Li3NO4 (Pnma)

This crystal was derived from Li3PO4 (Pnma) by replacing P by N.

How was it computed?
PBE: plane-wave DFT (VASP), gave the structure
HSE06@PBE: hybrid DFT (GPAW), at the PBE geometry
MACE-MPA-0+D3(BJ): machine-learned potential, relaxed for itself
mBJ: DFT with a model potential (VASP), at the PBE geometry

Computing times, on virtual CPUs of a shared server
Method | k-points | One run
PBE (VASP) | 2×4×5 | not given
mBJ (VASP) | 2×4×5 | not given
HSE06@PBE (GPAW) | 1×2×3 | 2 min on 8 CPUs
MACE-MPA-0+D3(BJ) | n/a | 2 s on 1 CPU
One run is the wall time to compute the 32-atom cell from scratch, at fixed geometry with those k-points, plus any analysis of its bands, orbitals and charges, which differs between methods.

In mBJ, the conduction edge lies off the points of symmetry and was only roughly located, which at times puts the electron mass 10% or more off.

Where are the atoms?
{"space_group": "Pnma (No. 62)", "abc_angstrom": [10.188, 6.033, 4.734], "angles": [90, 90, 90], "sites": [["Li", "8d", 0.1585, 0.0037, 0.2831], ["Li", "4c", 0.0698, 0.25, 0.7275], ["O", "4c", 0.0974, 0.75, 0.0896], ["O", "8d", 0.3426, 0.0608, 0.1966], ["O", "4c", 0.0361, 0.25, 0.2944], ["N", "4c", 0.4065, 0.25, 0.2954]]}

Li has 4 O at 1.89 to 2.08 Å; N has 4 O at 1.39 Å.

What is known of its stability?
At 0 K, PBE finds no imaginary vibration at the zone centre.

What does the calculation predict?
Property | Method and value
Band gap (eV) | PBE gives 5.36, HSE06@PBE gives 7.48, mBJ gives 7.94
Formation energy (eV/atom) | PBE gives −1.259, MACE-MPA-0+D3(BJ) gives −1.361
Volume per atom (Å³) | PBE gives 9.09, MACE-MPA-0+D3(BJ) gives 9.18
Bulk modulus (GPa) | PBE gives 75, MACE-MPA-0+D3(BJ) gives 66
Harmonic-mean electron mass (m_e) | mBJ gives 1.797
Shear modulus (GPa) | PBE gives 40, MACE-MPA-0+D3(BJ) gives 37

In PBE the gap is nearly direct; the valence edge is mainly O p.